Relaxed structures: PbCl2

Films of PbCl2 with (100) faces were cut to different thicknesses. Each has the bulk's composition, and bare surfaces. The in-plane lattice was held at the bulk's, and all atoms relaxed.

The (100) surface of PbCl2 (Pnma), 7.5 Å film, relaxed in PBEsol (Quantum ESPRESSO):
12
Lattice="4.4824 0 0 0 9.0659 0 0 0 20.342" pbc="T T F"
Pb 1.121 8.088 6.769
Cl 1.121 5.49 7.177
Cl 1.121 1.322 8.2
Cl 3.362 7.716 8.288
Cl 3.362 3.733 9.448
Pb 1.121 5.381 10.089
Pb 3.362 0.848 10.253
Cl 1.121 8.266 10.894
Cl 1.121 3.183 12.054
Cl 3.362 5.855 12.142
Cl 3.362 0.957 13.165
Pb 3.362 3.555 13.573

The (100) surface of PbCl2 (Pnma), 11.3 Å film, relaxed in PBEsol (Quantum ESPRESSO):
18
Lattice="4.4824 0 0 0 9.0659 0 0 0 24.1116" pbc="T T F"
Pb 1.121 8.37 6.865
Cl 1.121 5.776 7.249
Cl 1.121 1.605 8.339
Cl 3.362 8.052 8.362
Cl 3.362 4.015 9.245
Pb 1.121 5.39 10.133
Pb 3.362 1.272 10.348
Cl 1.121 8.403 10.885
Cl 1.121 3.011 11.791
Cl 3.362 6.055 12.32
Cl 3.362 0.663 13.227
Pb 1.121 7.794 13.763
Pb 3.362 3.676 13.979
Cl 1.121 5.051 14.866
Cl 1.121 1.014 15.75
Cl 3.362 7.461 15.772
Cl 3.362 3.29 16.862
Pb 3.362 0.696 17.247

The (100) surface of PbCl2 (Pnma), 15.1 Å film, relaxed in PBEsol (Quantum ESPRESSO):
24
Lattice="4.4824 0 0 0 9.0659 0 0 0 27.8811" pbc="T T F"
Pb 1.121 8.146 6.85
Cl 1.121 5.601 7.285
Cl 1.121 1.445 8.316
Cl 3.362 7.895 8.367
Cl 3.362 3.876 9.291
Pb 3.362 1.159 10.237
Pb 1.121 5.259 10.29
Cl 1.121 8.281 10.94
Cl 1.121 2.862 11.87
Cl 3.362 5.842 12.303
Cl 3.362 0.534 13.162
Pb 1.121 8.028 13.854
Pb 3.362 3.495 14.027
Cl 1.121 5.067 14.719
Cl 1.121 1.309 15.578
Cl 3.362 7.395 16.011
Cl 3.362 3.748 16.942
Pb 3.362 0.726 17.591
Pb 1.121 5.691 17.644
Cl 1.121 8.409 18.591
Cl 1.121 3.362 19.514
Cl 3.362 5.978 19.565
Cl 3.362 1.068 20.597
Pb 3.362 3.613 21.031
